Computed properties of Sc3Hf (P21/m)

This crystal was built from Sc3Zr (P21/m) by replacing Zr by Hf.

Method
r2SCAN: meta-GGA DFT (VASP), gave the structure
PBEsol: plane-wave DFT (VASP), relaxed for itself
PET-OMAD-S: machine-learned potential, relaxed for itself

Computing times, on virtual CPUs of a shared Intel Xeon server
Method | k-points | One run
r2SCAN (VASP) | 5×11×5 | 3 min on 6 CPUs
PBEsol (VASP) | 5×11×5 | 3.4 min on 2 CPUs
TM (VASP) | 5×11×5 | 47 min on 2 CPUs
PET-OMAD-S | n/a | under 1 s on 1 CPU
One run is the wall time to compute the 8-atom cell from scratch, at fixed geometry with those k-points, plus any analysis of its bands, orbitals and charges, which differs between methods.

The density of states is a broadened average over interpolated bands, and can be 20% or more from the value at the Fermi level itself. The k-mesh alone can make changes of about 3% in the density of states, so its trend here is hardly resolved. A review of the runs doubts the density of states, as the average over energy may be far from the value at the Fermi level itself, and can even change the other way.

Structure
The crystal is monoclinic (P21/m). Its primitive cell in JSON:
{"lattice_angstrom": [[7.6534, 0.0, -0.006], [0.0, 3.2688, 0.0], [-0.8063, 0.0, 7.697]], "species": ["Sc", "Sc", "Sc", "Sc", "Sc", "Sc", "Hf", "Hf"], "fractional": [[0.0804, 0.75, 0.1624], [0.9196, 0.25, 0.8376], [0.1716, 0.75, 0.5885], [0.8284, 0.25, 0.4115], [0.5819, 0.75, 0.6761], [0.4181, 0.25, 0.3239], [0.6597, 0.75, 0.08], [0.3403, 0.25, 0.92]]}

Stability
At 0 K, PET-OMAD-S finds no imaginary vibration in a supercell of 32 atoms.

Properties
Property | r2SCAN | PBEsol | PET-OMAD-S
Formation energy (eV/atom) | 0.012 | 0.008 | 0.005
Volume per atom (Å³) | 24.07 | 22.91 | 22.91
Bulk modulus (GPa) | n/a | n/a | 57
Density of states within 0.4 eV of E_F (states/eV per atom) | 1.41 | 1.47 | n/a

It has no band gap in r2SCAN, and the states at the Fermi level are mainly Sc d. r2SCAN in the program GPAW has no result, as it didn't converge within the allowed steps.